Relaxed structures: Na2Sr2CS

A uniaxial stress strained Na2Sr2CS along [0001]. Positive strain is tensile. The atoms and the rest of the lattice relaxed, so that the only stress is the imposed one.

Na2Sr2CS (P-6), -1.5% uniaxial strain along [0001], relaxed in PBEsol (VASP):
{"group": "P-6", "cell": {"a": 7.247, "c": 8.464}, "sites": [["C", "1d", "1/3", "2/3", 0.5], ["C", "2g", 0, 0, 0.2516], ["Na", "3j", 0.2346, 0.0121, 0], ["Na", "3k", 0.007, 0.2392, 0.5], ["S", "1c", "1/3", "2/3", 0], ["S", "1e", "2/3", "1/3", 0], ["S", "1f", "2/3", "1/3", 0.5], ["Sr", "6l", 0.0179, 0.618, 0.2646]]}

Na2Sr2CS (P-6), +1.5% uniaxial strain along [0001], relaxed in PBEsol (VASP):
{"group": "P-6", "cell": {"a": 7.181, "c": 8.722}, "sites": [["C", "1d", "1/3", "2/3", 0.5], ["C", "2g", 0, 0, 0.2512], ["Na", "3j", 0.2361, 0.0101, 0], ["Na", "3k", 0.0099, 0.2441, 0.5], ["S", "1c", "1/3", "2/3", 0], ["S", "1e", "2/3", "1/3", 0], ["S", "1f", "2/3", "1/3", 0.5], ["Sr", "6l", 0.0162, 0.6204, 0.2648]]}

Na2Sr2CS (P-6), +3% uniaxial strain along [0001], relaxed in PBEsol (VASP):
{"group": "P-6", "cell": {"a": 7.157, "c": 8.851}, "sites": [["C", "1d", "1/3", "2/3", 0.5], ["C", "2g", 0, 0, 0.251], ["Na", "3j", 0.237, 0.0093, 0], ["Na", "3k", 0.0112, 0.2468, 0.5], ["S", "1c", "1/3", "2/3", 0], ["S", "1e", "2/3", "1/3", 0], ["S", "1f", "2/3", "1/3", 0.5], ["Sr", "6l", 0.0155, 0.6217, 0.2649]]}

Na2Sr2CS (P-6), +3% uniaxial strain along [0001], other dimensions held, relaxed in PBEsol (VASP):
{"group": "P-6", "cell": {"a": 7.211, "c": 8.851}, "sites": [["C", "1d", "1/3", "2/3", 0.5], ["C", "2g", 0, 0, 0.2513], ["Na", "3j", 0.2373, 0.0098, 0], ["Na", "3k", 0.0104, 0.2461, 0.5], ["S", "1c", "1/3", "2/3", 0], ["S", "1e", "2/3", "1/3", 0], ["S", "1f", "2/3", "1/3", 0.5], ["Sr", "6l", 0.016, 0.6217, 0.265]]}
